Crystal record: La2Fe3CoAs2N2 (Cm)

This crystal was modelled from LaCo2AsN (Cmcm) by replacing 75% of the Co by Fe in an ordered pattern.

How was it computed?
The geometry is from PBEsol (VASP, 520 eV cutoff) under symmetry constraints. Values from the machine-learned potential MACE-MPA-0 follow a separate relaxation.

Computing times, on virtual CPUs of a shared Intel Xeon server
Method | k-points | One run
PBEsol (VASP) | 9×9×5 | not given
MACE-MPA-0 | n/a | under 1 s on 1 CPU
PBEsol+DMFT (w2dynamics) | 10×10×6 | 15 min on 16 CPUs
One run is the wall time to compute the 10-atom cell from scratch, at fixed geometry with those k-points, plus any analysis of its bands, orbitals and charges, which differs between methods. DMFT's k-points and times are for primitive cells, which can have fewer atoms, and one run covers its bands and all the iterations of its loop.

The density of states is a broadened average over interpolated bands, and can be 20% or more from the value at the Fermi level itself. The spins were started parallel, and another order may lie lower.

Where are the atoms?
data_La2Fe3CoAs2N2
_symmetry_space_group_name_H-M 'Cm'
_symmetry_Int_Tables_number 8
_cell_length_a 10.745
_cell_length_b 3.817
_cell_length_c 6.824
_cell_angle_alpha 90
_cell_angle_beta 90.19
_cell_angle_gamma 90
loop_
_atom_site_label
_atom_site_fract_x
_atom_site_fract_y
_atom_site_fract_z
N1 0.9998 0 0.0002
N2 0.0021 0 0.4987
Fe1 0.16 0 0.0552
Fe2 0.8393 0 0.9456
Co1 0.8397 0 0.5535
Fe3 0.1609 0 0.4451
As1 0.7261 0 0.2483
As2 0.2729 0 0.7528
La1 0.4488 0 0.2513
La2 0.5503 0 0.7494

What does the calculation predict?
Formation energy (eV/atom): PBEsol gives −0.827, MACE-MPA-0 gives −0.737
Volume per atom (Å³): PBEsol gives 13.99, MACE-MPA-0 gives 14.34
Bulk modulus (GPa): MACE-MPA-0 gives 93
Density of states within 0.4 eV of E_F (states/eV per atom): PBEsol gives 0.82

It has no band gap in PBEsol, and the states at the Fermi level are mainly Fe d. Dynamical mean-field theory (PBEsol+DMFT in w2dynamics; U = 8.1 eV and J = 0.88 eV on Co d; U = 7.2 eV and J = 0.82 eV on Fe d; a static U of 2 eV on As p and 6 eV on N p; no 4f states) describes the paramagnet at 600 K. Such results depend on U and J, and some true Mott insulators stay metals. The paramagnet is a Fermi liquid. It has a mass enhancement of 1.7 and unscreened d moments of up to 0.9 μB.

What is known of its stability?
At 0 K, MACE-MPA-0 finds no imaginary vibration in a supercell of 80 atoms.